Relaxed structures: InAlN2

Films of InAlN2 with (110) faces were cut to different thicknesses. Each has the bulk's composition, and bare surfaces. Indices refer to the conventional cell of the ordered crystal (I-42d). The in-plane lattice was held at the bulk's, and all atoms relaxed.

The (110) surface of InAlN2 (I-42d), 5.0 Å film, relaxed in PBEsol (Quantum ESPRESSO):
12
Lattice="5.6732 -0.0011 0 -1.7867 5.3845 0 0 0 16.6391" pbc="T T F"
N 0.19 2.059 6.482
In 5.536 0.066 6.726
N 1.921 4.539 6.787
Al 1.811 2.741 6.885
N 2.861 1.851 8.153
In -0.864 2.671 8.32
Al 1.104 5.345 8.32
N -0.7 4.778 8.486
Al 5.585 0.109 9.754
In 1.836 2.801 9.913
N 2.126 4.824 9.852
N 0.049 1.863 10.157

The (110) surface of InAlN2 (I-42d), 6.6 Å film, relaxed in PBEsol (Quantum ESPRESSO):
16
Lattice="5.6732 -0.0011 0 -1.7867 5.3845 0 0 0 18.3007" pbc="T T F"
N 0.181 2.09 6.494
In 5.558 0.09 6.783
N 1.943 4.558 6.796
Al 1.799 2.768 6.918
N 2.845 1.859 8.153
In -0.872 2.697 8.265
Al 1.085 5.351 8.266
N -0.722 4.813 8.473
N 2.114 4.812 9.828
In 1.965 2.697 10.036
Al -1.751 5.352 10.035
N 0.008 1.86 10.148
Al 4.635 2.768 11.382
In 2.721 0.09 11.517
N -0.894 4.559 11.504
N 3.017 2.09 11.807

The (110) surface of InAlN2 (I-42d), 8.3 Å film, relaxed in PBEsol (Quantum ESPRESSO):
20
Lattice="5.6732 -0.0011 0 -1.7867 5.3845 0 0 0 19.9623" pbc="T T F"
N 0.163 2.088 6.486
In 5.541 0.089 6.774
N 1.929 4.555 6.799
Al 1.78 2.766 6.905
N 2.832 1.856 8.147
In -0.876 2.686 8.289
Al 1.077 5.345 8.279
N -0.731 4.806 8.465
N 2.096 4.822 9.829
In 1.967 2.675 9.981
Al -1.757 5.363 9.981
N -0.03 1.876 10.133
N -0.905 4.565 11.497
Al -0.848 2.679 11.683
In 1.061 5.37 11.673
N 3.016 2.111 11.816
Al 1.822 2.823 13.058
In 5.546 0.096 13.189
N 0.17 2.119 13.163
N 1.956 4.572 13.477

The (110) surface of InAlN2 (I-42d), 10.0 Å film, relaxed in PBEsol (Quantum ESPRESSO):
24
Lattice="5.6732 -0.0011 0 -1.7867 5.3845 0 0 0 21.624" pbc="T T F"
N 0.162 2.098 6.49
In 5.541 0.099 6.777
N 1.929 4.565 6.8
Al 1.78 2.776 6.909
N 2.831 1.867 8.146
In -0.88 2.696 8.288
Al 1.073 5.358 8.273
N -0.732 4.814 8.468
N 2.098 4.829 9.823
In 1.971 2.682 9.999
Al -1.755 5.368 9.992
N -0.023 1.879 10.129
N -0.916 4.571 11.495
Al -0.862 2.676 11.632
In 1.077 5.374 11.625
N 2.991 2.136 11.801
N 0.161 2.122 13.156
In 0.014 0.004 13.336
Al 1.966 2.666 13.351
N 1.937 4.559 13.478
Al 2.673 0.084 14.715
N 2.822 1.873 14.824
In 4.648 2.792 14.847
N -0.731 4.791 15.134
